Relaxed structures: Pd8Au

One point defect at a time was put into Pd8Au: Pd vacancy (next to 2 Au and 10 Pd); Au-on-Pd antisite (next to 2 Au and 10 Pd). The perfect cell has 27 atoms. Its lattice was held, and the atoms relaxed.

Pd8Au (I4/mmm), relaxed in r2SCAN:
{"group": "I4/mmm", "cell": {"a": 8.337, "c": 3.938}, "sites": [["Au", "2a", 0, 0, 0], ["Pd", "8h", 0.1679, 0.1679, 0.5], ["Pd", "8i", 0, 0.3348, 0]]}

Pd8Au (I4/mmm), relaxed in PBEsol:
{"group": "I4/mmm", "cell": {"a": 8.271, "c": 3.898}, "sites": [["Au", "2a", 0, 0, 0], ["Pd", "8h", 0.1679, 0.1679, 0.5], ["Pd", "8i", 0, 0.3348, 0]]}

A neutral Pd vacancy (next to 2 Au and 10 Pd) in Pd8Au (I4/mmm), 27-atom cell, relaxed in r2SCAN:
{"group": "Fmm2", "cell": {"a": 11.791, "b": 11.814, "c": 11.791}, "sites": [["Au", "4a", 0, 0, 0.999], ["Au", "8c", 0, 0.1626, 0.5039], ["Pd", "4a", 0, 0, 0.3333], ["Pd", "8c", 0, 0.1641, 0.8291], ["Pd", "8c", 0, 0.1675, 0.1678], ["Pd", "8d", 0.1647, 0, 0.8294], ["Pd", "8d", 0.1668, 0, 0.1675], ["Pd", "8d", 0.1679, 0, 0.502], ["Pd", "16e", 0.1663, 0.1644, 0.6675], ["Pd", "16e", 0.167, 0.1665, 0.3329], ["Pd", "16e", 0.1672, 0.1671, 0.9997]]}

A neutral Pd vacancy (next to 2 Au and 10 Pd) in Pd8Au (I4/mmm), 27-atom cell, relaxed in PBEsol:
{"group": "Fmm2", "cell": {"a": 11.695, "b": 11.697, "c": 11.697}, "sites": [["Au", "4a", 0, 0, 0.0009], ["Au", "8d", 0.1627, 0, 0.4962], ["Pd", "4a", 0, 0, 0.6669], ["Pd", "8c", 0, 0.1649, 0.1704], ["Pd", "8c", 0, 0.1672, 0.8325], ["Pd", "8c", 0, 0.1679, 0.4983], ["Pd", "8d", 0.1642, 0, 0.1708], ["Pd", "8d", 0.1675, 0, 0.8321], ["Pd", "16e", 0.1646, 0.1664, 0.3325], ["Pd", "16e", 0.1666, 0.167, 0.6671], ["Pd", "16e", 0.1671, 0.1673, 0.0003]]}

A neutral Au-on-Pd antisite (next to 2 Au and 10 Pd) in Pd8Au (I4/mmm), 27-atom cell, relaxed in r2SCAN:
{"group": "Fmm2", "cell": {"a": 11.791, "b": 11.814, "c": 11.791}, "sites": [["Au", "4a", 0, 0, 0.6685], ["Au", "4a", 0, 0, 0], ["Au", "8c", 0, 0.1675, 0.4992], ["Pd", "4a", 0, 0, 0.332], ["Pd", "8c", 0, 0.1665, 0.1678], ["Pd", "8c", 0, 0.1673, 0.8328], ["Pd", "8d", 0.167, 0, 0.1673], ["Pd", "8d", 0.1684, 0, 0.4996], ["Pd", "8d", 0.1685, 0, 0.8334], ["Pd", "16e", 0.1673, 0.1667, 0.3326], ["Pd", "16e", 0.168, 0.1666, 0.9999], ["Pd", "16e", 0.1682, 0.1673, 0.6673]]}

A neutral Au-on-Pd antisite (next to 2 Au and 10 Pd) in Pd8Au (I4/mmm), 27-atom cell, relaxed in PBEsol:
{"group": "Fmm2", "cell": {"a": 11.695, "b": 11.697, "c": 11.697}, "sites": [["Au", "4a", 0, 0, 0], ["Au", "4a", 0, 0, 0.3316], ["Au", "8d", 0.1675, 0, 0.5008], ["Pd", "4a", 0, 0, 0.6681], ["Pd", "8c", 0, 0.1671, 0.8327], ["Pd", "8c", 0, 0.1684, 0.1666], ["Pd", "8c", 0, 0.1684, 0.5005], ["Pd", "8d", 0.1665, 0, 0.8321], ["Pd", "8d", 0.1674, 0, 0.1672], ["Pd", "16e", 0.1666, 0.1681, 0.0001], ["Pd", "16e", 0.1667, 0.1674, 0.6674], ["Pd", "16e", 0.1673, 0.1682, 0.3327]]}
